Relaxed structures: CdZnSe2

Biaxial strain was applied to CdZnSe2 in the (0001) plane. Positive strain is tensile. Indices refer to the conventional cell of the ordered crystal (R3m). On the cubic axes of the simpler crystal in which Zn and Cd aren't told apart, (0001) is of the type {111}. The atoms and the rest of the lattice relaxed, so that the only stress is the imposed one.

CdZnSe2 (R3m), relaxed in HSE06 (VASP):
{"group": "R3m", "cell": {"a": 4.178, "c": 20.638}, "sites": [["Cd", "3a", 0, 0, 0.9993], ["Se", "3a", 0, 0, 0.382], ["Se", "3a", 0, 0, 0.8708], ["Zn", "3a", 0, 0, 0.5012]]}

CdZnSe2 (R3m), relaxed in vdW-DF2 (SIESTA):
{"group": "R3m", "cell": {"a": 4.292, "c": 21.232}, "sites": [["Cd", "3a", 0, 0, 0.9991], ["Se", "3a", 0, 0, 0.3822], ["Se", "3a", 0, 0, 0.8706], ["Zn", "3a", 0, 0, 0.5014]]}

CdZnSe2 (R3m), -2% biaxial strain in the (0001) plane, relaxed in r2SCAN (VASP):
{"group": "R3m", "cell": {"a": 4.076, "c": 20.912}, "sites": [["Cd", "3a", 0, 0, 0.0025], ["Se", "3a", 0, 0, 0.1286], ["Se", "3a", 0, 0, 0.6161], ["Zn", "3a", 0, 0, 0.4995]]}

CdZnSe2 (R3m), -2% biaxial strain in the (0001) plane, relaxed in PBEsol (Quantum ESPRESSO):
{"group": "R3m", "cell": {"a": 4.048, "c": 20.76}, "sites": [["Cd", "3a", 0, 0, 0.0026], ["Se", "3a", 0, 0, 0.1285], ["Se", "3a", 0, 0, 0.6162], ["Zn", "3a", 0, 0, 0.4994]]}

CdZnSe2 (R3m), -2% biaxial strain in the (0001) plane, relaxed in HSE06 (VASP):
{"group": "R3m", "cell": {"a": 4.094, "c": 20.937}, "sites": [["Cd", "3a", 0, 0, 0.0021], ["Se", "3a", 0, 0, 0.1283], ["Se", "3a", 0, 0, 0.6168], ["Zn", "3a", 0, 0, 0.4995]]}

CdZnSe2 (R3m), -2% biaxial strain in the (0001) plane, relaxed in vdW-DF2 (SIESTA):
{"group": "R3m", "cell": {"a": 4.206, "c": 21.567}, "sites": [["Cd", "3a", 0, 0, 0.0022], ["Se", "3a", 0, 0, 0.1283], ["Se", "3a", 0, 0, 0.6165], ["Zn", "3a", 0, 0, 0.4996]]}

CdZnSe2 (R3m), -1% biaxial strain in the (0001) plane, relaxed in r2SCAN (VASP):
{"group": "R3m", "cell": {"a": 4.117, "c": 20.76}, "sites": [["Cd", "3a", 0, 0, 0.0018], ["Se", "3a", 0, 0, 0.129], ["Se", "3a", 0, 0, 0.6167], ["Zn", "3a", 0, 0, 0.4992]]}

CdZnSe2 (R3m), -1% biaxial strain in the (0001) plane, relaxed in PBEsol (Quantum ESPRESSO):
{"group": "R3m", "cell": {"a": 4.089, "c": 20.597}, "sites": [["Cd", "3a", 0, 0, 0.0019], ["Se", "3a", 0, 0, 0.129], ["Se", "3a", 0, 0, 0.6169], ["Zn", "3a", 0, 0, 0.4989]]}

CdZnSe2 (R3m), -1% biaxial strain in the (0001) plane, relaxed in HSE06 (VASP):
{"group": "R3m", "cell": {"a": 4.136, "c": 20.785}, "sites": [["Cd", "3a", 0, 0, 0.0014], ["Se", "3a", 0, 0, 0.1287], ["Se", "3a", 0, 0, 0.6174], ["Zn", "3a", 0, 0, 0.4992]]}

CdZnSe2 (R3m), -1% biaxial strain in the (0001) plane, relaxed in vdW-DF2 (SIESTA):
{"group": "R3m", "cell": {"a": 4.249, "c": 21.401}, "sites": [["Cd", "3a", 0, 0, 0.9984], ["Se", "3a", 0, 0, 0.3829], ["Se", "3a", 0, 0, 0.8711], ["Zn", "3a", 0, 0, 0.5009]]}

CdZnSe2 (R3m), +1% biaxial strain in the (0001) plane, relaxed in r2SCAN (VASP):
{"group": "R3m", "cell": {"a": 4.201, "c": 20.456}, "sites": [["Cd", "3a", 0, 0, 0.0003], ["Se", "3a", 0, 0, 0.1299], ["Se", "3a", 0, 0, 0.618], ["Zn", "3a", 0, 0, 0.4985]]}

CdZnSe2 (R3m), +1% biaxial strain in the (0001) plane, relaxed in HSE06 (VASP):
{"group": "R3m", "cell": {"a": 4.22, "c": 20.492}, "sites": [["Cd", "3a", 0, 0, 0], ["Se", "3a", 0, 0, 0.1296], ["Se", "3a", 0, 0, 0.6186], ["Zn", "3a", 0, 0, 0.4985]]}

CdZnSe2 (R3m), +1% biaxial strain in the (0001) plane, relaxed in vdW-DF2 (SIESTA):
{"group": "R3m", "cell": {"a": 4.335, "c": 21.064}, "sites": [["Cd", "3a", 0, 0, 0.9998], ["Se", "3a", 0, 0, 0.3816], ["Se", "3a", 0, 0, 0.8702], ["Zn", "3a", 0, 0, 0.5017]]}

CdZnSe2 (R3m), +2% biaxial strain in the (0001) plane, relaxed in r2SCAN (VASP):
{"group": "R3m", "cell": {"a": 4.242, "c": 20.3}, "sites": [["Cd", "3a", 0, 0, 0.9996], ["Se", "3a", 0, 0, 0.1303], ["Se", "3a", 0, 0, 0.6186], ["Zn", "3a", 0, 0, 0.4981]]}

CdZnSe2 (R3m), +2% biaxial strain in the (0001) plane, relaxed in HSE06 (VASP):
{"group": "R3m", "cell": {"a": 4.261, "c": 20.348}, "sites": [["Cd", "3a", 0, 0, 0.0007], ["Se", "3a", 0, 0, 0.3808], ["Se", "3a", 0, 0, 0.8701], ["Zn", "3a", 0, 0, 0.5018]]}

CdZnSe2 (R3m), +2% biaxial strain in the (0001) plane, relaxed in vdW-DF2 (SIESTA):
{"group": "R3m", "cell": {"a": 4.378, "c": 20.891}, "sites": [["Cd", "3a", 0, 0, 0.9995], ["Se", "3a", 0, 0, 0.1302], ["Se", "3a", 0, 0, 0.6191], ["Zn", "3a", 0, 0, 0.498]]}

CdZnSe2 (R3m), +2% biaxial strain in the (0001) plane, other dimensions held, relaxed in r2SCAN (VASP):
{"group": "R3m", "cell": {"a": 4.242, "c": 20.608}, "sites": [["Cd", "3a", 0, 0, 0], ["Se", "3a", 0, 0, 0.1297], ["Se", "3a", 0, 0, 0.6182], ["Zn", "3a", 0, 0, 0.4987]]}

CdZnSe2 (R3m), +2% biaxial strain in the (0001) plane, other dimensions held, relaxed in PBEsol (Quantum ESPRESSO):
{"group": "R3m", "cell": {"a": 4.213, "c": 20.439}, "sites": [["Cd", "3a", 0, 0, 0.0001], ["Se", "3a", 0, 0, 0.1298], ["Se", "3a", 0, 0, 0.6184], ["Zn", "3a", 0, 0, 0.4984]]}

CdZnSe2 (R3m), +2% biaxial strain in the (0001) plane, other dimensions held, relaxed in HSE06 (VASP):
{"group": "R3m", "cell": {"a": 4.261, "c": 20.638}, "sites": [["Cd", "3a", 0, 0, 0.0003], ["Se", "3a", 0, 0, 0.3812], ["Se", "3a", 0, 0, 0.8706], ["Zn", "3a", 0, 0, 0.5013]]}

CdZnSe2 (R3m), +2% biaxial strain in the (0001) plane, other dimensions held, relaxed in vdW-DF2 (SIESTA):
{"group": "R3m", "cell": {"a": 4.378, "c": 21.232}, "sites": [["Cd", "3a", 0, 0, 0], ["Se", "3a", 0, 0, 0.1296], ["Se", "3a", 0, 0, 0.6186], ["Zn", "3a", 0, 0, 0.4985]]}
